Relaxed structures: Sc3NiGa3Ge2

In Sc3NiGa3Ge2, every Ni atom was replaced by Co or Au. Each began in the structure of Sc3NiGa3Ge2, and the atoms and the lattice relaxed within its symmetry.

Sc3NiGa3Ge2 (P-62m), relaxed in PBEsol (our DFT code):
{"group": "P-62m", "cell": {"a": 6.606, "c": 3.909}, "sites": [["Ga", "3g", 0, 0.2354, 0.5], ["Ge", "2d", "1/3", "2/3", 0.5], ["Ni", "1a", 0, 0, 0], ["Sc", "3f", 0, 0.5966, 0]]}

Sc3NiGa3Ge2 (P-62m), relaxed in SG4 (VASP):
{"group": "P-62m", "cell": {"a": 6.607, "c": 3.918}, "sites": [["Ga", "3g", 0, 0.2354, 0.5], ["Ge", "2d", "1/3", "2/3", 0.5], ["Ni", "1a", 0, 0, 0], ["Sc", "3f", 0, 0.5955, 0]]}

Sc3NiGa3Ge2 (P-62m), relaxed in LDA (VASP):
{"group": "P-62m", "cell": {"a": 6.544, "c": 3.869}, "sites": [["Ga", "3g", 0, 0.2353, 0.5], ["Ge", "2d", "1/3", "2/3", 0.5], ["Ni", "1a", 0, 0, 0], ["Sc", "3f", 0, 0.5973, 0]]}

Sc3NiGa3Ge2 (P-62m), relaxed in r2SCAN+rVV10 (our DFT code):
{"group": "P-62m", "cell": {"a": 6.624, "c": 3.929}, "sites": [["Ga", "3g", 0, 0.2346, 0.5], ["Ge", "2d", "1/3", "2/3", 0.5], ["Ni", "1a", 0, 0, 0], ["Sc", "3f", 0, 0.5975, 0]]}

Sc3NiGa3Ge2 (P-62m), relaxed in HSE06 (our DFT code):
{"group": "P-62m", "cell": {"a": 6.646, "c": 3.953}, "sites": [["Ga", "3g", 0, 0.2348, 0.5], ["Ge", "2d", "1/3", "2/3", 0.5], ["Ni", "1a", 0, 0, 0], ["Sc", "3f", 0, 0.5962, 0]]}

Sc3NiGa3Ge2 (P-62m), relaxed in HSE12s (our DFT code):
{"group": "P-62m", "cell": {"a": 6.647, "c": 3.953}, "sites": [["Ga", "3g", 0, 0.2345, 0.5], ["Ge", "2d", "1/3", "2/3", 0.5], ["Ni", "1a", 0, 0, 0], ["Sc", "3f", 0, 0.5964, 0]]}

Sc3NiGa3Ge2 (P-62m), relaxed in vdW-DF-cx (SIESTA):
{"group": "P-62m", "cell": {"a": 6.67, "c": 3.927}, "sites": [["Ga", "3g", 0, 0.2353, 0.5], ["Ge", "2d", "1/3", "2/3", 0.5], ["Ni", "1a", 0, 0, 0], ["Sc", "3f", 0, 0.5989, 0]]}

Sc3CoGa3Ge2 (P-62m), relaxed in SG4 (VASP):
{"group": "P-62m", "cell": {"a": 6.591, "c": 3.911}, "sites": [["Co", "1a", 0, 0, 0], ["Ga", "3g", 0, 0.2346, 0.5], ["Ge", "2d", "1/3", "2/3", 0.5], ["Sc", "3f", 0, 0.5992, 0]]}

Sc3CoGa3Ge2 (P-62m), relaxed in LDA (VASP):
{"group": "P-62m", "cell": {"a": 6.528, "c": 3.865}, "sites": [["Co", "1a", 0, 0, 0], ["Ga", "3g", 0, 0.2345, 0.5], ["Ge", "2d", "1/3", "2/3", 0.5], ["Sc", "3f", 0, 0.6014, 0]]}

Sc3CoGa3Ge2 (P-62m), relaxed in r2SCAN+rVV10 (our DFT code):
{"group": "P-62m", "cell": {"a": 6.607, "c": 3.926}, "sites": [["Co", "1a", 0, 0, 0], ["Ga", "3g", 0, 0.234, 0.5], ["Ge", "2d", "1/3", "2/3", 0.5], ["Sc", "3f", 0, 0.6016, 0]]}

Sc3CoGa3Ge2 (P-62m), relaxed in HSE12s (our DFT code):
{"group": "P-62m", "cell": {"a": 6.633, "c": 3.937}, "sites": [["Co", "1a", 0, 0, 0], ["Ga", "3g", 0, 0.2348, 0.5], ["Ge", "2d", "1/3", "2/3", 0.5], ["Sc", "3f", 0, 0.6038, 0]]}

Sc3AuGa3Ge2 (P-62m), relaxed in PBEsol (our DFT code):
{"group": "P-62m", "cell": {"a": 6.74, "c": 4.04}, "sites": [["Au", "1a", 0, 0, 0], ["Ga", "3g", 0, 0.2497, 0.5], ["Ge", "2d", "1/3", "2/3", 0.5], ["Sc", "3f", 0, 0.5825, 0]]}

Sc3AuGa3Ge2 (P-62m), relaxed in SG4 (VASP):
{"group": "P-62m", "cell": {"a": 6.736, "c": 4.046}, "sites": [["Au", "1a", 0, 0, 0], ["Ga", "3g", 0, 0.2491, 0.5], ["Ge", "2d", "1/3", "2/3", 0.5], ["Sc", "3f", 0, 0.582, 0]]}

Sc3AuGa3Ge2 (P-62m), relaxed in LDA (VASP):
{"group": "P-62m", "cell": {"a": 6.677, "c": 4.001}, "sites": [["Au", "1a", 0, 0, 0], ["Ga", "3g", 0, 0.25, 0.5], ["Ge", "2d", "1/3", "2/3", 0.5], ["Sc", "3f", 0, 0.5822, 0]]}

Sc3AuGa3Ge2 (P-62m), relaxed in r2SCAN+rVV10 (our DFT code):
{"group": "P-62m", "cell": {"a": 6.759, "c": 4.054}, "sites": [["Au", "1a", 0, 0, 0], ["Ga", "3g", 0, 0.2494, 0.5], ["Ge", "2d", "1/3", "2/3", 0.5], ["Sc", "3f", 0, 0.5839, 0]]}

Sc3AuGa3Ge2 (P-62m), relaxed in HSE06 (our DFT code):
{"group": "P-62m", "cell": {"a": 6.791, "c": 4.081}, "sites": [["Au", "1a", 0, 0, 0], ["Ga", "3g", 0, 0.2486, 0.5], ["Ge", "2d", "1/3", "2/3", 0.5], ["Sc", "3f", 0, 0.5834, 0]]}

Sc3AuGa3Ge2 (P-62m), relaxed in HSE12s (our DFT code):
{"group": "P-62m", "cell": {"a": 6.793, "c": 4.084}, "sites": [["Au", "1a", 0, 0, 0], ["Ga", "3g", 0, 0.2484, 0.5], ["Ge", "2d", "1/3", "2/3", 0.5], ["Sc", "3f", 0, 0.5834, 0]]}

Sc3AuGa3Ge2 (P-62m), relaxed in vdW-DF-cx (SIESTA):
{"group": "P-62m", "cell": {"a": 6.807, "c": 4.07}, "sites": [["Au", "1a", 0, 0, 0], ["Ga", "3g", 0, 0.2503, 0.5], ["Ge", "2d", "1/3", "2/3", 0.5], ["Sc", "3f", 0, 0.584, 0]]}

Sc3AuGa3Ge2 (P-62m), held on the lattice of Sc3NiGa3Ge2, relaxed in r2SCAN (our DFT code):
{"group": "P-62m", "cell": {"a": 6.649, "c": 3.94}, "sites": [["Au", "1a", 0, 0, 0], ["Ga", "3g", 0, 0.2515, 0.5], ["Ge", "2d", "1/3", "2/3", 0.5], ["Sc", "3f", 0, 0.5829, 0]]}

Sc3AuGa3Ge2 (P-62m), held on the lattice of Sc3NiGa3Ge2, relaxed in PBEsol (our DFT code):
{"group": "P-62m", "cell": {"a": 6.606, "c": 3.909}, "sites": [["Au", "1a", 0, 0, 0], ["Ga", "3g", 0, 0.252, 0.5], ["Ge", "2d", "1/3", "2/3", 0.5], ["Sc", "3f", 0, 0.5816, 0]]}

Sc3AuGa3Ge2 (P-62m), held on the lattice of Sc3NiGa3Ge2, relaxed in SG4 (VASP):
{"group": "P-62m", "cell": {"a": 6.607, "c": 3.918}, "sites": [["Au", "1a", 0, 0, 0], ["Ga", "3g", 0, 0.2514, 0.5], ["Ge", "2d", "1/3", "2/3", 0.5], ["Sc", "3f", 0, 0.5813, 0]]}

Sc3AuGa3Ge2 (P-62m), held on the lattice of Sc3NiGa3Ge2, relaxed in LDA (VASP):
{"group": "P-62m", "cell": {"a": 6.544, "c": 3.869}, "sites": [["Au", "1a", 0, 0, 0], ["Ga", "3g", 0, 0.2525, 0.5], ["Ge", "2d", "1/3", "2/3", 0.5], ["Sc", "3f", 0, 0.5812, 0]]}

Sc3AuGa3Ge2 (P-62m), held on the lattice of Sc3NiGa3Ge2, relaxed in r2SCAN+rVV10 (our DFT code):
{"group": "P-62m", "cell": {"a": 6.624, "c": 3.929}, "sites": [["Au", "1a", 0, 0, 0], ["Ga", "3g", 0, 0.2515, 0.5], ["Ge", "2d", "1/3", "2/3", 0.5], ["Sc", "3f", 0, 0.5825, 0]]}

Sc3AuGa3Ge2 (P-62m), held on the lattice of Sc3NiGa3Ge2, relaxed in HSE12s (our DFT code):
{"group": "P-62m", "cell": {"a": 6.647, "c": 3.953}, "sites": [["Au", "1a", 0, 0, 0], ["Ga", "3g", 0, 0.2504, 0.5], ["Ge", "2d", "1/3", "2/3", 0.5], ["Sc", "3f", 0, 0.5821, 0]]}
